Computed properties of Ca4HgO5 (I4/m)

This crystal was derived from Cd4HgO5 (I4/m) by replacing Cd by Ca.

Method
The geometry is from r2SCAN (our DFT code, 500 eV cutoff) under symmetry constraints. Values from the hybrid HSE06 (our DFT code) and PBEsol (our DFT code) follow a separate relaxation.

Computing times, on virtual CPUs of a shared AMD EPYC server
Method | k-points | One run
r2SCAN (our DFT code) | 7×7×7 | 58 s on 1 CPU
PBEsol (our DFT code) | 7×7×7 | 31 s on 1 CPU
OFR2 (VASP) | 7×7×7 | not given
r2SCAN (our DFT code, second run) | 7×7×7 | 34 s on 1 CPU
HSE06 (our DFT code) | 7×7×7 | 85 s on 6 CPUs
One run is the wall time to compute the 10-atom cell from scratch, at fixed geometry with those k-points, plus any analysis of its bands, orbitals and charges, which differs between methods.

Spin-orbit coupling is left out of the properties listed below, though the crystal holds Hg.

Structure
The crystal is tetragonal (I4/m). Its primitive cell in JSON:
{"lattice_angstrom": [[-3.8045, 3.8045, 2.3946], [3.8045, -3.8045, 2.3946], [3.8045, 3.8045, -2.3946]], "species": ["O", "O", "O", "O", "O", "Ca", "Ca", "Ca", "Ca", "Hg"], "fractional": [[0.5, 0.5, 0.0], [0.1051, 0.6894, 0.7944], [0.8949, 0.3106, 0.2056], [0.3106, 0.1051, 0.4157], [0.6894, 0.8949, 0.5843], [0.2003, 0.3964, 0.5967], [0.7997, 0.6036, 0.4033], [0.6036, 0.2003, 0.804], [0.3964, 0.7997, 0.196], [0.0, 0.0, 0.0]]}

Properties
Property | Method and value
Band gap (eV) | r2SCAN gives 1.56, HSE06 gives 2.38, PBEsol gives 1.21
Formation energy (eV/atom) | r2SCAN gives −2.649, HSE06 gives −2.439, PBEsol gives −2.509
Volume per atom (Å³) | r2SCAN gives 13.86, HSE06 gives 13.85, PBEsol gives 13.63
Bulk modulus (GPa) | PBEsol gives 117

In r2SCAN the gap is indirect; the valence edge is mainly O p; the conduction edge is mainly Hg s and O p.

Stability
At 0 K, r2SCAN finds no imaginary vibration at the zone centre, though the machine-learned potential MACE-MPA-0 finds a vibration that is very soft or unstable.